Relaxed structures: SrCaNI

One point defect at a time was put into SrCaNI: N vacancy; Ca vacancy; I vacancy. The perfect cell has 32 atoms. Its lattice was held, and the atoms relaxed.

A neutral N vacancy in SrCaNI (P63mc), 32-atom cell, spin-polarized, relaxed in r2SCAN:
{"group": "P3m1", "cell": {"a": 7.812, "c": 15.032}, "sites": [["Ca", "1b", "1/3", "2/3", 0.8333], ["Ca", "1c", "2/3", "1/3", 0.3348], ["Ca", "3d", 0.1803, 0.3606, 0.3288], ["Ca", "3d", 0.3333, 0.1666, 0.8336], ["I", "1b", "1/3", "2/3", 0.1667], ["I", "1c", "2/3", "1/3", 0.6793], ["I", "3d", 0.1661, 0.3322, 0.6724], ["I", "3d", 0.3331, 0.1666, 0.1733], ["N", "1a", 0, 0, 0.9109], ["N", "3d", 0.0004, 0.5002, 0.9115], ["N", "3d", 0.015, 0.5075, 0.4074], ["Sr", "1b", "1/3", "2/3", 0.5036], ["Sr", "1c", "2/3", "1/3", 0.0005], ["Sr", "3d", 0.166, 0.3319, 0.9996], ["Sr", "3d", 0.3574, 0.1787, 0.5038]]}

A neutral N vacancy in SrCaNI (P63mc), 32-atom cell, spin-polarized, relaxed in PBEsol (doubtful):
{"group": "P3m1", "cell": {"a": 7.709, "c": 14.897}, "sites": [["Ca", "1b", "1/3", "2/3", 0.8322], ["Ca", "1c", "2/3", "1/3", 0.3299], ["Ca", "3d", 0.1793, 0.3585, 0.3296], ["Ca", "3d", 0.333, 0.1665, 0.8326], ["I", "1b", "1/3", "2/3", 0.1685], ["I", "1c", "2/3", "1/3", 0.6746], ["I", "3d", 0.1659, 0.3317, 0.6722], ["I", "3d", 0.3318, 0.1659, 0.1738], ["N", "1a", 0, 0, 0.9107], ["N", "3d", 0.0046, 0.5023, 0.409], ["N", "3d", 0.5, 0.0001, 0.9107], ["Sr", "1b", "1/3", "2/3", 0.5067], ["Sr", "1c", "2/3", "1/3", 0.0008], ["Sr", "3d", 0.166, 0.332, 0.9998], ["Sr", "3d", 0.3496, 0.1748, 0.5046]]}

A neutral Ca vacancy in SrCaNI (P63mc), 32-atom cell, spin-polarized, relaxed in r2SCAN:
{"group": "P3m1", "cell": {"a": 7.812, "c": 15.032}, "sites": [["Ca", "1c", "2/3", "1/3", 0.8347], ["Ca", "3d", 0.1662, 0.3325, 0.8341], ["Ca", "3d", 0.5019, 0.0038, 0.3278], ["I", "1a", 0, 0, 0.6661], ["I", "1c", "2/3", "1/3", 0.1723], ["I", "3d", 0.0045, 0.5023, 0.6715], ["I", "3d", 0.1648, 0.3295, 0.1736], ["N", "1b", "1/3", "2/3", 0.4093], ["N", "1b", "1/3", "2/3", 0.9107], ["N", "3d", 0.333, 0.1665, 0.911], ["N", "3d", 0.3688, 0.1844, 0.4172], ["Sr", "1a", 0, 0, 0.0025], ["Sr", "1c", "2/3", "1/3", 0.512], ["Sr", "3d", 0.0027, 0.5013, 0.0018], ["Sr", "3d", 0.1659, 0.3318, 0.4934]]}

A neutral Ca vacancy in SrCaNI (P63mc), 32-atom cell, spin-polarized, relaxed in PBEsol:
{"group": "P3m1", "cell": {"a": 7.709, "c": 14.897}, "sites": [["Ca", "1c", "2/3", "1/3", 0.8333], ["Ca", "3d", 0.1661, 0.3323, 0.8331], ["Ca", "3d", 0.503, 0.006, 0.3281], ["I", "1a", 0, 0, 0.6668], ["I", "1c", "2/3", "1/3", 0.1714], ["I", "3d", 0.0054, 0.5027, 0.6725], ["I", "3d", 0.1646, 0.3293, 0.1728], ["N", "1b", "1/3", "2/3", 0.4094], ["N", "1b", "1/3", "2/3", 0.9103], ["N", "3d", 0.3331, 0.1665, 0.9109], ["N", "3d", 0.3696, 0.1848, 0.4174], ["Sr", "1a", 0, 0, 0.0032], ["Sr", "1c", "2/3", "1/3", 0.5139], ["Sr", "3d", 0.0028, 0.5014, 0.0025], ["Sr", "3d", 0.1652, 0.3305, 0.493]]}

A neutral I vacancy in SrCaNI (P63mc), 32-atom cell, spin-polarized, relaxed in r2SCAN:
{"group": "P3m1", "cell": {"a": 7.812, "c": 15.032}, "sites": [["Ca", "1a", 0, 0, 0.3333], ["Ca", "1c", "2/3", "1/3", 0.8329], ["Ca", "3d", 0.0009, 0.5005, 0.3339], ["Ca", "3d", 0.1653, 0.3306, 0.8316], ["I", "1c", "2/3", "1/3", 0.1722], ["I", "3d", 0.1667, 0.3335, 0.1723], ["I", "3d", 0.5003, 0.0006, 0.6728], ["N", "1b", "1/3", "2/3", 0.4128], ["N", "1b", "1/3", "2/3", 0.9098], ["N", "3d", 0.3331, 0.1666, 0.9099], ["N", "3d", 0.3337, 0.1668, 0.4112], ["Sr", "1a", 0, 0, 0.9995], ["Sr", "1c", "2/3", "1/3", 0.4996], ["Sr", "3d", 0.0008, 0.5004, 0.9992], ["Sr", "3d", 0.1649, 0.3298, 0.5018]]}

A neutral I vacancy in SrCaNI (P63mc), 32-atom cell, spin-polarized, relaxed in PBEsol:
{"group": "P3m1", "cell": {"a": 7.709, "c": 14.897}, "sites": [["Ca", "1a", 0, 0, 0.3325], ["Ca", "1c", "2/3", "1/3", 0.8322], ["Ca", "3d", 0.0006, 0.5003, 0.3332], ["Ca", "3d", 0.1654, 0.3308, 0.8312], ["I", "1c", "2/3", "1/3", 0.1724], ["I", "3d", 0.1668, 0.3336, 0.1725], ["I", "3d", 0.5003, 0.0006, 0.6728], ["N", "1b", "1/3", "2/3", 0.4132], ["N", "1b", "1/3", "2/3", 0.9096], ["N", "3d", 0.333, 0.1665, 0.9101], ["N", "3d", 0.3334, 0.1667, 0.4112], ["Sr", "1a", 0, 0, 0.0003], ["Sr", "1c", "2/3", "1/3", 0.5004], ["Sr", "3d", 0.0007, 0.5004, 0.9998], ["Sr", "3d", 0.1652, 0.3304, 0.5019]]}
